Computed properties of Ti12Al2SnPb (P3m1)

This crystal was modelled from Ti3Sn (Cmcm) by making a 2 + 2 superlattice of Sn and Al (001) planes, then replacing 50% of the Sn by Pb in an ordered pattern.

How was it computed?
We optimised the atoms and lattice with plane-wave r2SCAN in our DFT code, keeping the symmetry. For comparison we relaxed it with the hybrid HSE06 (our DFT code) and PBEsol (our DFT code).

Computing times, on virtual CPUs of a shared AMD EPYC server
Method | k-points | One run
r2SCAN (our DFT code) | 6×6×3 | 84 s on 1 CPU
r2SCAN (VASP) | 6×6×3 | not given
PBEsol (our DFT code) | 6×6×3 | 54 s on 1 CPU
r2SCAN+rVV10 (VASP) | 6×6×3 | not given
HSE06 (our DFT code) | 6×6×3 | 67 s on 8 CPUs
One run is the wall time to compute the 16-atom cell from scratch, at fixed geometry with those k-points, plus any analysis of its bands, orbitals and charges, which differs between methods.

HSE06 tends to make a metal's bands too wide and its moments too large, so a GGA is often nearer to measurement. The density of states is a broadened average over interpolated bands, and can be 20% or more from the value at the Fermi level itself. The k-mesh alone can make changes of about 3% in the density of states, so its trend here is hardly resolved.

Where are the atoms?
data_Ti12Al2SnPb
_symmetry_space_group_name_H-M 'P3m1'
_symmetry_Int_Tables_number 156
_cell_length_a 5.839
_cell_length_b 5.839
_cell_length_c 9.414
_cell_angle_alpha 90
_cell_angle_beta 90
_cell_angle_gamma 120
loop_
_atom_site_label
_atom_site_fract_x
_atom_site_fract_y
_atom_site_fract_z
Ti1 0.3368 0.1684 0.8715
Ti2 0.3344 0.1672 0.3818
Ti3 0.1675 0.335 0.6306
Ti4 0.1663 0.3325 0.1162
Al1 0.3333 0.6667 0.8732
Pb1 0.3333 0.6667 0.373
Al2 0.6667 0.3333 0.6269
Sn1 0.6667 0.3333 0.1266

What is known of its stability?
At 0 K, PBEsol finds no imaginary vibration at the zone centre, though the machine-learned potential PET-OMAD-S finds almost no stiffness against one strain.

What does the calculation predict?
Method | Formation energy (eV/atom) | Volume per atom (Å³) | Bulk modulus (GPa) | Density of states within 0.4 eV of E_F (states/eV per atom)
r2SCAN | −0.262 | 17.37 | n/a | 0.99
HSE06 | −0.246 | 17.20 | n/a | 0.61
PBEsol | −0.254 | 16.93 | 123 | 1.11

It has no band gap in r2SCAN, and the states at the Fermi level are mainly Ti d. It has none in HSE06 either.